Crystal record: PrMnGa3 (P4/mmm)

The starting structure is that of ErRuGa3 (Pm-3m), with Er replaced by Pr, and Ru replaced by Mn.

Method
VASP relaxed the atoms and the lattice in PBE, with PBE PAW potentials (Mn_pv, Ga_d, Pr_3), a 520 eV cutoff, Gaussian smearing of 0.1 eV and 4×4×4 k-points along the computed cell's own vectors. The spins are collinear and spin–orbit coupling is left out, so no moment has an orbital part. An atom's moment is the part within a sphere round it, so the atoms' moments needn't add up to the cell's. In a test, such moments on V to Ni lay typically 0.2 to 0.4 μB from measured ordered moments. In a test, a search of spin orders like the one below ended with antiparallel spins for three in four known antiferromagnets, and with parallel ones for seven in eight ferromagnets.

Computing times, on virtual CPUs of a shared Intel Xeon server
Method | k-points | Work | Runs | Total CPU time
PBE (VASP) | 4×4×4 | 1 cell of 15 atoms, relaxed | 5 | 87 min
A total includes any relaxation, mostly from another method's geometry, and further runs for band edges, spin states, other properties or references, whose cells and meshes can differ.

The relaxed crystal lies within 0.1 Å of the higher symmetry Pm-3m. In a test of crystals so near a higher symmetry, about one in twenty had stopped over 1 meV per atom short of its minimum. The 4f electrons of Pr are frozen in the core, as in Pr³⁺, so no computed moment includes theirs. By Hund's rules the free ion has 3.2 μB, from spin and orbit together, and a crystal's field can lower that. The PBE formation energy is against the pure elements, each relaxed by the same method, and has no fitted corrections. In a test on known compounds, such values lay typically 0.05 eV per atom from measured enthalpies, and over 0.18 in one case of ten. It doesn't show whether the crystal is stable against other compounds.

Results
Property | Method and value
Net spin moment of the 15-atom cell, without the 4f electrons of Pr | PBE gives 2.87 μB
Formation energy | PBE gives −0.378 eV/atom
Volume | PBE gives 19.39 Å³ per atom

In PBE the state given has antiparallel spins that don't cancel, and no gap or one of under 0.1 eV. Its spins started with sizes of 4 μB on Mn. The crystal was first relaxed from a start with parallel spins, and one other pattern of signs was then tried at that geometry. That lay 78 meV per atom of Mn below the first state, so it was relaxed in its turn and is the one given. The first had parallel spins, with a net moment of 9.31 μB for this cell. An order that wasn't tried may lie lower. The relaxation kept the symmetry of the atoms and their starting spins. Any distortions of under 0.02 Å were then averaged out. The crystal started in the space group Pm-3m and ended in P4/mmm. That change may belong to this one state at 0 K, and need not be seen in a sample.

Structure
The crystal is tetragonal (P4/mmm). Its 15-atom cell in extended XYZ format, in Å:
15
Lattice="6.6409 0 0 0 6.6177 0 0 0 6.6177" pbc="T T T"
Mn 0 0 3.309
Mn 0 3.309 0
Mn 3.32 0 0
Ga 3.32 3.309 3.309
Ga 1.35 1.347 5.27
Ga 1.35 5.27 1.347
Ga 5.291 1.347 1.347
Ga 5.291 5.27 5.27
Ga 5.291 5.27 1.347
Ga 5.291 1.347 5.27
Ga 1.35 5.27 5.27
Ga 1.35 1.347 1.347
Pr 3.32 3.309 0
Pr 3.32 0 3.309
Pr 0 3.309 3.309

Spin moments in μB, without the 4f electrons of Pr, in the same order of atoms:
PBE: 3.14 3.14 −3.21 0.01 −0.02 −0.02 −0.02 −0.02 −0.02 −0.02 −0.02 −0.02 −0.03 −0.03 −0.02